Relaxed structures: Sb4Se3Te3

In Sb4Se3Te3, a fraction x of the Te atoms was replaced by S. Every composition used one cell of 10 atoms with 3 of these sites, and the atoms and the lattice relaxed.

Sb4Se3Te3 (C2/m), relaxed in PBE+D3(BJ) (VASP):
{"group": "C2/m", "cell": {"a": 19.879, "b": 4.143, "c": 7.134, "beta": 95.85}, "sites": [["Sb", "4i", 0.0952, 0.5, 0.1879], ["Sb", "4i", 0.0992, 0, 0.6949], ["Se", "2a", 0, 0, 0], ["Se", "4i", 0.1709, 0, 0.3807], ["Te", "2d", 0, 0.5, 0.5], ["Te", "4i", 0.1903, 0.5, 0.8823]]}
